Computed properties of CsRbTl2Hg2S4 (P2)

This crystal was modelled from CsTlHgS2 (P2/c) by replacing 50% of the Cs by Rb in an ordered pattern.

Our DFT code relaxed the cell in r2SCAN, with our DFT code's soft PAW datasets, plane waves to 500 eV, Gaussian smearing of 0.02 eV. A copy was also relaxed with the hybrid HSE06 (our DFT code).

Computing times, on virtual CPUs of a shared AMD EPYC server
Method | k-points | One run
r2SCAN (our DFT code) | 4×5×4 | 2 min on 1 CPU
r2SCAN+rVV10 (our DFT code) | 4×5×4 | 64 s on 1 CPU
DSH+SOC (our DFT code) | 2×3×2 | 5.5 min on 4 CPUs
HSE06 (our DFT code) | 2×3×2 | 2 min on 1 CPU
One run is the wall time to compute the 10-atom cell from scratch, at fixed geometry with those k-points, plus any analysis of its bands, orbitals and charges, which differs between methods. One run of DSH+SOC (our DFT code) leaves out the run for its permittivity. Semilocal runs correct the energies, forces and stresses of HSE06 (our DFT code) for a coarse k-mesh, and a single run's time leaves them out.

Spin-orbit coupling is left out of the properties listed below, though the crystal holds Hg and Tl. The formation energy's elemental references include the S8 molecule. The HSE06 k-mesh is coarse, which can put its gap about 0.05 eV off.

The crystal is monoclinic (P2). Its primitive cell in JSON:
{"lattice_angstrom": [[7.4257, 0.0, 0.0276], [0.0, 5.7803, 0.0], [-0.2548, 0.0, 8.1885]], "species": ["S", "S", "S", "S", "Rb", "Cs", "Hg", "Hg", "Tl", "Tl"], "fractional": [[0.2613, 0.2744, 0.4004], [0.7413, 0.7173, 0.6117], [0.7387, 0.2744, 0.0996], [0.2587, 0.7173, 0.8883], [0.0, 0.2673, 0.75], [0.0, 0.7506, 0.25], [0.5001, 0.4997, 0.5044], [0.4999, 0.4997, 0.9956], [0.5, 0.0395, 0.75], [0.5, 0.9597, 0.25]]}

At 0 K, r2SCAN finds a vibration that is very soft or unstable, though N12 in the program VASP finds no imaginary vibration at the zone centre.

Property | Method and value
Band gap (eV) | r2SCAN gives 1.86, HSE06 gives 2.46
Formation energy (eV/atom) | r2SCAN gives −0.680, HSE06 gives −0.620
Volume per atom (Å³) | r2SCAN gives 35.15, HSE06 gives 38.71
Harmonic-mean electron mass (m_e) | r2SCAN gives 0.437, HSE06 gives 0.524

In r2SCAN the gap is direct; the valence edge is mainly S p. r2SCAN+rVV10 in our DFT code disagrees on the volume per atom, giving 32.34 Å³. LDA in the program VASP has no result, as it relaxes the crystal to another structure.